Relaxed structures: In2Sn5

Films of In2Sn5 were cut with (010) or (100) faces. Each has the bulk's composition, and bare surfaces. The in-plane lattice was held at the bulk's, and all atoms relaxed.

The (010) surface of In2Sn5 (Immm), 11.2 Å film, relaxed in r2SCAN:
35
Lattice="25.0546 0 0 0 3.4029 0 0 0 21.9802" pbc="T T F"
Sn 12.527 1.701 6.141
In 9.111 1.701 6.206
In 15.944 1.701 6.206
Sn 6.259 0 6.613
Sn 18.795 0 6.613
Sn 1.503 1.701 6.797
Sn 23.552 1.701 6.797
In 3.703 0 8.325
In 21.351 0 8.325
Sn 10.967 0 8.411
Sn 14.087 0 8.411
Sn 7.221 1.701 8.949
Sn 17.834 1.701 8.949
Sn 0 0 9.099
Sn 5.393 0 10.99
Sn 19.661 0 10.99
Sn 2.3 1.701 10.99
In 9.434 1.701 10.99
Sn 12.527 1.701 10.99
In 15.62 1.701 10.99
Sn 22.754 1.701 10.99
Sn 0 0 12.881
Sn 7.221 1.701 13.031
Sn 17.834 1.701 13.031
Sn 10.967 0 13.57
Sn 14.087 0 13.57
In 3.703 0 13.655
In 21.351 0 13.655
Sn 1.503 1.701 15.183
Sn 23.552 1.701 15.183
Sn 6.259 0 15.367
Sn 18.795 0 15.367
In 9.111 1.701 15.774
Sn 12.527 1.701 15.84
In 15.944 1.701 15.774

The (010) surface of In2Sn5 (Immm), 11.2 Å film, relaxed in PBEsol:
35
Lattice="24.2492 0 0 0 3.3571 0 0 0 21.9802" pbc="T T F"
In 8.932 1.679 6.206
Sn 12.125 1.679 6.19
In 15.317 1.679 6.206
Sn 6.17 0 6.4
Sn 18.079 0 6.4
Sn 1.503 1.679 6.862
Sn 22.746 1.679 6.862
In 3.713 0 8.287
In 20.537 0 8.287
Sn 10.514 0 8.525
Sn 13.735 0 8.525
Sn 6.949 1.679 8.83
Sn 17.3 1.679 8.83
Sn 0 0 9.159
Sn 5.145 0 10.99
Sn 19.104 0 10.99
Sn 2.226 1.679 10.99
In 9.014 1.679 10.99
Sn 12.125 1.679 10.99
In 15.235 1.679 10.99
Sn 22.023 1.679 10.99
Sn 0 0 12.822
Sn 6.949 1.679 13.15
Sn 17.3 1.679 13.15
Sn 10.514 0 13.455
Sn 13.735 0 13.455
In 3.713 0 13.693
In 20.537 0 13.693
Sn 1.503 1.679 15.118
Sn 22.746 1.679 15.118
Sn 6.17 0 15.58
Sn 18.079 0 15.58
In 8.932 1.679 15.774
Sn 12.125 1.679 15.791
In 15.317 1.679 15.774

The (100) surface of In2Sn5 (Immm), 8.5 Å film, relaxed in r2SCAN:
35
Lattice="4.5559 0 0 0 25.0546 0 0 0 19.8131" pbc="T T F"
Sn 2.278 12.527 6.098
Sn 2.278 1.529 6.44
Sn 2.278 23.526 6.44
In 2.278 9.133 6.686
In 2.278 15.922 6.686
Sn 0 6.808 7.113
Sn 0 18.247 7.113
Sn 0 11.04 7.78
Sn 0 14.014 7.78
Sn 0 0 7.871
In 0 3.157 8.2
In 0 21.898 8.2
Sn 2.278 5.298 8.41
Sn 2.278 19.757 8.41
Sn 2.278 1.547 9.907
Sn 0 7.697 9.907
In 2.278 9.636 9.907
Sn 2.278 12.527 9.907
In 2.278 15.418 9.907
Sn 0 17.357 9.907
Sn 2.278 23.508 9.907
Sn 2.278 5.298 11.403
Sn 2.278 19.757 11.403
In 0 3.157 11.613
In 0 21.898 11.613
Sn 0 0 11.942
Sn 0 11.04 12.033
Sn 0 14.014 12.033
Sn 0 6.808 12.7
Sn 0 18.247 12.7
In 2.278 9.133 13.127
In 2.278 15.922 13.127
Sn 2.278 1.529 13.373
Sn 2.278 23.526 13.373
Sn 2.278 12.527 13.715

The (100) surface of In2Sn5 (Immm), 8.5 Å film, relaxed in PBEsol:
35
Lattice="4.5991 0 0 0 24.2492 0 0 0 19.8131" pbc="T T F"
Sn 2.3 12.125 6.427
Sn 2.3 1.518 6.588
Sn 2.3 22.731 6.588
In 2.3 8.793 6.748
In 2.3 15.456 6.748
Sn 0 6.671 6.917
Sn 0 17.578 6.917
Sn 0 10.555 7.975
Sn 0 13.694 7.975
Sn 0 0 8.105
In 0 3.17 8.141
In 0 21.079 8.141
Sn 2.3 5.248 8.412
Sn 2.3 19.001 8.412
Sn 2.3 1.617 9.907
Sn 0 7.247 9.907
In 2.3 9.179 9.907
Sn 2.3 12.125 9.907
In 2.3 15.07 9.907
Sn 0 17.003 9.907
Sn 2.3 22.632 9.907
Sn 2.3 5.248 11.401
Sn 2.3 19.001 11.401
Sn 0 0 11.708
In 0 3.17 11.672
In 0 21.079 11.672
Sn 0 10.555 11.838
Sn 0 13.694 11.838
Sn 0 6.671 12.896
Sn 0 17.578 12.896
In 2.3 8.793 13.065
In 2.3 15.456 13.065
Sn 2.3 1.518 13.225
Sn 2.3 22.731 13.225
Sn 2.3 12.125 13.387
